Orthorhombic FeCoB from first principles

The starting structure is that of Fe2B (I4/mcm), with 1/2 of the Fe replaced by Co in one ordered arrangement.

Method
PBE: plane-wave DFT (VASP), gave the structure
MACE-MPA-0: machine-learned potential, relaxed for itself

Computing times, on virtual CPUs of a shared server
Method | k-points | One run
PBE (VASP) | 6×6×8 | 3.9 min on 4 CPUs
MACE-MPA-0 | n/a | under 1 s on 1 CPU
One run is the wall time to compute the 12-atom cell from scratch, at fixed geometry with those k-points, plus any analysis of its bands, orbitals and charges, which differs between methods.

The density of states is a broadened average over interpolated bands, and can be 20% or more from the value at the Fermi level itself. Bulk FeCoB was computed with parallel spins. At its relaxed geometry under PBE, the lower of two antiparallel starts ends about 40 meV per magnetic atom higher, and no other order was tried.

Properties
Formation energy (eV/atom): PBE gives −0.283, MACE-MPA-0 gives −0.297
Spin moment per atom (μB): PBE gives 1.00
Volume per atom (Å³): PBE gives 8.86, MACE-MPA-0 gives 8.77
Bulk modulus (GPa): MACE-MPA-0 gives 234
Density of states within 0.4 eV of E_F (states/eV per atom): PBE gives 0.85

It has no band gap in PBE, and the states at the Fermi level are mainly Co d and Fe d.

Stability
At 0 K, MACE-MPA-0 finds no imaginary vibration at the zone centre.

Structure
Orthorhombic, Pbcm (No. 57), with a = 5.026 Å, b = 5.031 Å, c = 4.204 Å
B 4c (0.258, 1/4, 0)
Fe 4d (0.083, 0.587, 1/4)
Co 4d (0.585, 0.417, 1/4)